Relaxed structures: Sc3As2Se

In Sc3As2Se, every As atom was replaced by P or Bi. Each began in the structure of Sc3As2Se, and the atoms and the lattice relaxed within its symmetry.

Sc3As2Se (Immm), relaxed in r2SCAN+SOC (our DFT code):
{"group": "Immm", "cell": {"a": 3.865, "b": 5.464, "c": 11.621}, "sites": [["As", "4j", 0, 0.5, 0.3351], ["Sc", "2a", 0, 0, 0], ["Sc", "4i", 0, 0, 0.3261], ["Se", "2d", 0, 0.5, 0]]}

Sc3As2Se (Immm), relaxed in OFR2 (VASP):
{"group": "Immm", "cell": {"a": 3.839, "b": 5.427, "c": 11.538}, "sites": [["As", "4j", 0, 0.5, 0.3351], ["Sc", "2a", 0, 0, 0], ["Sc", "4i", 0, 0, 0.3266], ["Se", "2d", 0, 0.5, 0]]}

Sc3As2Se (Immm), relaxed in HSE06 (our DFT code):
{"group": "Immm", "cell": {"a": 3.858, "b": 5.449, "c": 11.592}, "sites": [["As", "4j", 0, 0.5, 0.3352], ["Sc", "2a", 0, 0, 0], ["Sc", "4i", 0, 0, 0.3262], ["Se", "2d", 0, 0.5, 0]]}

Sc3As2Se (Immm), relaxed in AM05 (SIESTA):
{"group": "Immm", "cell": {"a": 3.835, "b": 5.421, "c": 11.526}, "sites": [["As", "4j", 0, 0.5, 0.3351], ["Sc", "2a", 0, 0, 0], ["Sc", "4i", 0, 0, 0.3263], ["Se", "2d", 0, 0.5, 0]]}

Sc3P2Se (Immm), relaxed in PBEsol (our DFT code):
{"group": "Immm", "cell": {"a": 3.735, "b": 5.297, "c": 11.271}, "sites": [["P", "4j", 0, 0.5, 0.336], ["Sc", "2a", 0, 0, 0], ["Sc", "4i", 0, 0, 0.3225], ["Se", "2d", 0, 0.5, 0]]}

Sc3P2Se (Immm), relaxed in r2SCAN+SOC (our DFT code):
{"group": "Immm", "cell": {"a": 3.78, "b": 5.36, "c": 11.41}, "sites": [["P", "4j", 0, 0.5, 0.3359], ["Sc", "2a", 0, 0, 0], ["Sc", "4i", 0, 0, 0.3216], ["Se", "2d", 0, 0.5, 0]]}

Sc3P2Se (Immm), relaxed in OFR2 (VASP):
{"group": "Immm", "cell": {"a": 3.757, "b": 5.328, "c": 11.337}, "sites": [["P", "4j", 0, 0.5, 0.336], ["Sc", "2a", 0, 0, 0], ["Sc", "4i", 0, 0, 0.3221], ["Se", "2d", 0, 0.5, 0]]}

Sc3P2Se (Immm), relaxed in HSE06 (our DFT code):
{"group": "Immm", "cell": {"a": 3.77, "b": 5.341, "c": 11.377}, "sites": [["P", "4j", 0, 0.5, 0.3361], ["Sc", "2a", 0, 0, 0], ["Sc", "4i", 0, 0, 0.3213], ["Se", "2d", 0, 0.5, 0]]}

Sc3P2Se (Immm), relaxed in AM05 (SIESTA):
{"group": "Immm", "cell": {"a": 3.741, "b": 5.308, "c": 11.303}, "sites": [["P", "4j", 0, 0.5, 0.3362], ["Sc", "2a", 0, 0, 0], ["Sc", "4i", 0, 0, 0.3213], ["Se", "2d", 0, 0.5, 0]]}

Sc3Bi2Se (Immm), relaxed in PBEsol (our DFT code):
{"group": "Immm", "cell": {"a": 4.03, "b": 5.8, "c": 12.311}, "sites": [["Bi", "4j", 0, 0.5, 0.3274], ["Sc", "2a", 0, 0, 0], ["Sc", "4i", 0, 0, 0.3501], ["Se", "2d", 0, 0.5, 0]]}

Sc3Bi2Se (Immm), relaxed in LDA (GPAW):
{"group": "Immm", "cell": {"a": 3.986, "b": 5.73, "c": 12.169}, "sites": [["Bi", "4j", 0, 0.5, 0.3274], ["Sc", "2a", 0, 0, 0], ["Sc", "4i", 0, 0, 0.3501], ["Se", "2d", 0, 0.5, 0]]}

Sc3Bi2Se (Immm), relaxed in r2SCAN+SOC (our DFT code):
{"group": "Immm", "cell": {"a": 4.089, "b": 5.862, "c": 12.395}, "sites": [["Bi", "4j", 0, 0.5, 0.3288], ["Sc", "2a", 0, 0, 0], ["Sc", "4i", 0, 0, 0.3476], ["Se", "2d", 0, 0.5, 0]]}

Sc3Bi2Se (Immm), relaxed in OFR2 (VASP):
{"group": "Immm", "cell": {"a": 4.054, "b": 5.818, "c": 12.318}, "sites": [["Bi", "4j", 0, 0.5, 0.3283], ["Sc", "2a", 0, 0, 0], ["Sc", "4i", 0, 0, 0.3482], ["Se", "2d", 0, 0.5, 0]]}

Sc3Bi2Se (Immm), relaxed in HSE06 (our DFT code):
{"group": "Immm", "cell": {"a": 4.085, "b": 5.85, "c": 12.367}, "sites": [["Bi", "4j", 0, 0.5, 0.3286], ["Sc", "2a", 0, 0, 0], ["Sc", "4i", 0, 0, 0.3479], ["Se", "2d", 0, 0.5, 0]]}

Sc3Bi2Se (Immm), relaxed in AM05 (SIESTA):
{"group": "Immm", "cell": {"a": 4.057, "b": 5.826, "c": 12.353}, "sites": [["Bi", "4j", 0, 0.5, 0.3279], ["Sc", "2a", 0, 0, 0], ["Sc", "4i", 0, 0, 0.3493], ["Se", "2d", 0, 0.5, 0]]}

Sc3P2Se (Immm), held on the lattice of Sc3As2Se, relaxed in r2SCAN (our DFT code):
{"group": "Immm", "cell": {"a": 3.866, "b": 5.464, "c": 11.622}, "sites": [["P", "4j", 0, 0.5, 0.3358], ["Sc", "2a", 0, 0, 0], ["Sc", "4i", 0, 0, 0.32], ["Se", "2d", 0, 0.5, 0]]}

Sc3P2Se (Immm), held on the lattice of Sc3As2Se, relaxed in PBEsol (our DFT code):
{"group": "Immm", "cell": {"a": 3.821, "b": 5.403, "c": 11.481}, "sites": [["P", "4j", 0, 0.5, 0.3359], ["Sc", "2a", 0, 0, 0], ["Sc", "4i", 0, 0, 0.3211], ["Se", "2d", 0, 0.5, 0]]}

Sc3P2Se (Immm), held on the lattice of Sc3As2Se, relaxed in r2SCAN+SOC (our DFT code):
{"group": "Immm", "cell": {"a": 3.865, "b": 5.464, "c": 11.621}, "sites": [["P", "4j", 0, 0.5, 0.3358], ["Sc", "2a", 0, 0, 0], ["Sc", "4i", 0, 0, 0.3201], ["Se", "2d", 0, 0.5, 0]]}

Sc3P2Se (Immm), held on the lattice of Sc3As2Se, relaxed in OFR2 (VASP):
{"group": "Immm", "cell": {"a": 3.839, "b": 5.427, "c": 11.539}, "sites": [["P", "4j", 0, 0.5, 0.3359], ["Sc", "2a", 0, 0, 0], ["Sc", "4i", 0, 0, 0.3208], ["Se", "2d", 0, 0.5, 0]]}

Sc3P2Se (Immm), held on the lattice of Sc3As2Se, relaxed in HSE06 (our DFT code):
{"group": "Immm", "cell": {"a": 3.858, "b": 5.449, "c": 11.592}, "sites": [["P", "4j", 0, 0.5, 0.336], ["Sc", "2a", 0, 0, 0], ["Sc", "4i", 0, 0, 0.3197], ["Se", "2d", 0, 0.5, 0]]}

Sc3P2Se (Immm), held on the lattice of Sc3As2Se, relaxed in AM05 (SIESTA):
{"group": "Immm", "cell": {"a": 3.835, "b": 5.421, "c": 11.526}, "sites": [["P", "4j", 0, 0.5, 0.3361], ["Sc", "2a", 0, 0, 0], ["Sc", "4i", 0, 0, 0.3197], ["Se", "2d", 0, 0.5, 0]]}
